Relaxed structures: PtSi3As2

In PtSi3As2, one Pt atom in 6 (site 2 of 2) was replaced by Pd or Au. All runs used one cell of 36 atoms, in which the atoms and the lattice relaxed.

PtSi3As2 (P1), relaxed in r2SCAN:
36
Lattice="6.7328 -5.3989 0.0066 -4.5038 0.4344 -8.3137 8.2034 5.3887 -0.002" pbc="T T T"
Si -0.267 -1.677 -7.463
Si 4.712 -1.681 -7.461
Si 2.958 3.715 -7.466
Si -0.979 1.689 -6.758
Si 3.999 1.686 -6.757
Si 8.978 1.682 -6.755
Si 3.643 -4.794 -6.362
Si 1.889 0.602 -6.367
Si 6.868 0.599 -6.365
As 3.069 -1.41 -5.698
As 8.048 -1.414 -5.697
As 6.294 3.982 -5.702
Pt 0.496 1.733 -4.755
Pt 5.475 1.73 -4.754
Pt 10.454 1.727 -4.752
Si -0.494 -0.308 -4.14
Si 4.485 -0.312 -4.139
Si 9.463 -0.315 -4.137
As 5.648 -2.201 -3.37
As 3.894 3.194 -3.375
As 8.873 3.191 -3.373
Si 3.786 -3.572 -2.852
Si 2.032 1.824 -2.857
Si 7.011 1.821 -2.855
As 3.334 0.026 -2.066
As 8.313 0.023 -2.064
As 13.292 0.019 -2.063
Si 1.494 -1.302 -1.361
Si 6.473 -1.305 -1.36
Si 11.452 -1.309 -1.358
As 7.743 -3.165 -0.723
As 5.989 2.23 -0.728
As 10.968 2.227 -0.726
Pt 4.983 -0.009 0
Pt 9.961 -0.013 0.002
Pt 8.207 5.383 -0.003

PtSi3As2 (P1), relaxed in PBEsol:
36
Lattice="6.6903 -5.3778 0 -4.4736 0.4248 -8.2906 8.1544 5.3711 0" pbc="T T T"
Si -0.25 -1.67 -7.438
Si 4.699 -1.673 -7.438
Si 2.957 3.703 -7.438
Si -0.962 1.677 -6.736
Si 3.986 1.675 -6.736
Si 8.934 1.672 -6.736
Si 3.614 -4.773 -6.355
Si 1.872 0.603 -6.355
Si 6.82 0.601 -6.355
As 3.036 -1.417 -5.692
As 7.984 -1.419 -5.692
As 6.242 3.957 -5.692
Pt 0.496 1.731 -4.739
Pt 5.444 1.729 -4.739
Pt 10.393 1.727 -4.739
Si -0.489 -0.309 -4.14
Si 4.459 -0.311 -4.14
Si 9.407 -0.314 -4.14
As 5.626 -2.202 -3.371
As 3.884 3.173 -3.371
As 8.832 3.171 -3.371
Si 3.756 -3.561 -2.85
Si 2.014 1.815 -2.85
Si 6.962 1.812 -2.85
As 3.327 0.014 -2.052
As 8.276 0.012 -2.052
As 13.224 0.01 -2.052
Si 1.475 -1.298 -1.351
Si 6.423 -1.301 -1.351
Si 11.372 -1.303 -1.351
As 7.697 -3.162 -0.713
As 5.954 2.214 -0.713
As 10.903 2.212 -0.713
Pt 6.684 -5.372 -0.013
Pt 4.942 0.003 -0.013
Pt 9.89 0.001 -0.013

Pd substituting for Pt (site 2 of 2) in PtSi3As2 (P1), 1 in 6, relaxed in r2SCAN:
36
Lattice="6.7359 -5.4096 0.0125 -4.5114 0.4374 -8.3098 8.2042 5.3958 0.0034" pbc="T T T"
Pt 0.471 0.426 -8.304
Pt 3.698 5.827 -8.299
Si 4.704 -1.675 -7.451
Si 2.95 3.719 -7.463
Si -0.27 -1.676 -7.45
Si -0.987 1.699 -6.747
Si 3.996 1.689 -6.749
Si 8.965 1.679 -6.742
Si 3.645 -4.819 -6.355
Si 1.889 0.605 -6.362
Si 6.86 0.589 -6.352
As 3.057 -1.411 -5.699
As 8.043 -1.426 -5.686
As 6.294 3.986 -5.681
Pt 0.49 1.733 -4.749
Pt 5.473 1.729 -4.746
Pd 10.455 1.735 -4.745
Si -0.496 -0.305 -4.122
Si 4.478 -0.313 -4.139
Si 9.475 -0.322 -4.147
As 5.645 -2.204 -3.364
As 3.89 3.194 -3.372
As 8.877 3.199 -3.369
Si 2.03 1.821 -2.853
Si 7.016 1.825 -2.852
Si 3.788 -3.582 -2.831
As 3.333 0.025 -2.063
As 8.322 0.026 -2.069
As 13.293 0.023 -2.036
Si 1.489 -1.301 -1.36
Si 6.477 -1.301 -1.358
Si 11.454 -1.315 -1.349
As 7.742 -3.168 -0.717
As 5.987 2.23 -0.727
As 10.965 2.236 -0.708
Pt 9.967 -0.014 0.006

Pd substituting for Pt (site 2 of 2) in PtSi3As2 (P1), 1 in 6, relaxed in PBEsol:
36
Lattice="6.6902 -5.3828 0.002 -4.477 0.4239 -8.2913 8.1531 5.3747 0.0049" pbc="T T T"
Si -0.251 -1.671 -7.433
Si 4.692 -1.672 -7.433
Si 2.951 3.701 -7.44
Si -0.962 1.68 -6.732
Si 3.986 1.674 -6.736
Si 8.923 1.668 -6.729
Si 3.616 -4.787 -6.351
Si 1.872 0.606 -6.354
Si 6.813 0.592 -6.349
As 3.022 -1.421 -5.698
As 7.98 -1.428 -5.689
As 6.245 3.957 -5.676
Pt 0.491 1.729 -4.734
Pt 5.441 1.725 -4.734
Pd 10.389 1.738 -4.735
Si 9.415 -0.318 -4.159
Si -0.491 -0.31 -4.126
Si 4.446 -0.317 -4.146
As 5.618 -2.202 -3.37
As 3.881 3.173 -3.369
As 8.838 3.176 -3.368
Si 3.751 -3.566 -2.838
Si 2.01 1.813 -2.847
Si 6.965 1.816 -2.85
As 3.324 0.013 -2.051
As 8.282 0.015 -2.062
As 13.221 0.015 -2.033
Si 6.426 -1.297 -1.355
Si 1.472 -1.3 -1.349
Si 11.372 -1.308 -1.347
As 7.695 -3.161 -0.71
As 5.952 2.211 -0.713
As 10.897 2.215 -0.699
Pt 6.686 -5.376 -0.003
Pt 4.942 0.001 -0.012
Pt 9.891 -0.002 -0.012

Au substituting for Pt (site 2 of 2) in PtSi3As2 (P1), 1 in 6, relaxed in r2SCAN:
36
Lattice="6.7625 -5.4311 -0.0089 -4.5015 0.4406 -8.3105 8.2384 5.4194 -0.0256" pbc="T T T"
Si -0.233 -1.669 -7.46
Si 4.757 -1.68 -7.486
Si 3.001 3.735 -7.487
Si -0.941 1.724 -6.781
Si 4.041 1.702 -6.778
Si 9.011 1.677 -6.835
Si -3.015 0.578 -6.441
Si 1.917 0.635 -6.382
Si 6.903 0.598 -6.383
As 3.099 -1.388 -5.739
As 8.087 -1.435 -5.743
As 6.352 3.992 -5.721
Pt 0.505 1.749 -4.766
Pt 5.513 1.733 -4.769
Au 10.524 1.701 -4.781
Si 4.506 -0.309 -4.158
Si 9.466 -0.387 -4.139
Si -0.495 -0.286 -4.134
As 5.679 -2.203 -3.394
As 3.919 3.194 -3.38
As 8.892 3.24 -3.38
Si 2.041 1.826 -2.867
Si 7.045 1.834 -2.871
Si 3.839 -3.578 -2.797
As 3.351 0.031 -2.081
As 8.341 0.026 -2.074
As 13.346 0.014 -2.09
Si 1.51 -1.294 -1.363
Si 6.5 -1.314 -1.371
Si 11.498 -1.314 -1.383
As 7.778 -3.18 -0.745
As 6.011 2.249 -0.743
As 11 2.254 -0.729
Pt 5.014 -0.007 -0.017
Pt 10.005 -0.016 -0.025
Pt 8.247 5.409 -0.031

Au substituting for Pt (site 2 of 2) in PtSi3As2 (P1), 1 in 6, relaxed in PBEsol:
36
Lattice="6.7199 -5.4095 -0.0156 -4.4719 0.4301 -8.286 8.1864 5.3977 -0.021" pbc="T T T"
Si 4.742 -1.673 -7.462
Si 3.001 3.72 -7.457
Si -0.215 -1.66 -7.433
Si -0.926 1.712 -6.759
Si 4.025 1.686 -6.755
Si 8.963 1.665 -6.813
Si -3.006 0.58 -6.421
Si 1.897 0.633 -6.368
Si 6.853 0.596 -6.367
As 3.061 -1.4 -5.733
As 8.022 -1.445 -5.742
As 6.295 3.961 -5.708
Pt 5.479 1.729 -4.752
Au 10.459 1.698 -4.763
Pt 0.504 1.745 -4.748
Si 4.478 -0.313 -4.16
Si 9.409 -0.389 -4.143
Si -0.491 -0.289 -4.134
As 5.658 -2.206 -3.396
As 3.909 3.17 -3.373
As 8.851 3.214 -3.375
Si 2.022 1.814 -2.859
Si 6.994 1.822 -2.864
Si 3.809 -3.566 -2.792
As 3.344 0.017 -2.067
As 8.302 0.014 -2.061
As 13.275 -0.001 -2.077
Si 1.491 -1.29 -1.35
Si 6.449 -1.31 -1.363
Si 11.415 -1.311 -1.372
As 7.731 -3.177 -0.735
As 5.976 2.231 -0.726
As 10.931 2.236 -0.709
Pt -0.003 0.003 -0.017
Pt 4.971 0.007 -0.032
Pt 9.932 -0.002 -0.038
